Orthorhombic Nb3AsP2 from first principles

The starting structure is that of NbP (I4_1md), with 1/3 of the P replaced by As in one ordered arrangement.

We optimised the atoms and lattice with plane-wave PBE in VASP, keeping the symmetry. For comparison we relaxed it with the machine-learned potential PET-OMat-S.

Computing times, on virtual CPUs of a shared server
Method | k-points | One run
PBE (VASP) | 8×8×8 | 3.7 min on 8 CPUs
rSCAN (VASP) | 8×8×8 | 23 min on 6 CPUs
PET-OMat-S | n/a | under 1 s on 1 CPU
One run is the wall time to compute the 12-atom cell from scratch, at fixed geometry with those k-points, plus any analysis of its bands, orbitals and charges, which differs between methods.

The formation energy's elemental references include orthorhombic P.

The crystal is orthorhombic (Imm2). Its primitive cell in POSCAR format:
Nb3AsP2
1.0
0 0 3.3856
-3.3855 0 0
1.6928 -17.3187 1.6928
P As Nb
4 2 6
Direct
0.9735 0.0265 0.0531
0.3919 0.1081 0.2161
0.6363 0.3637 0.7273
0.0548 0.4452 0.8904
0.3076 0.6924 0.3847
0.7206 0.7794 0.5588
0.8375 0.1625 0.325
0.9186 0.5814 0.1629
0.1626 0.8374 0.6748
0.25 0.25 0.5
0.5 0.5 0.0001
0.5813 0.9187 0.8373

Formation energy (eV/atom): PBE gives −0.908, PET-OMat-S gives −0.869
Volume per atom (Å³): PBE gives 16.54, PET-OMat-S gives 16.73
Bulk modulus (GPa): PET-OMat-S gives 174

It has no band gap in PBE.

At 0 K, PET-OMat-S finds no imaginary vibration in a supercell of 48 atoms.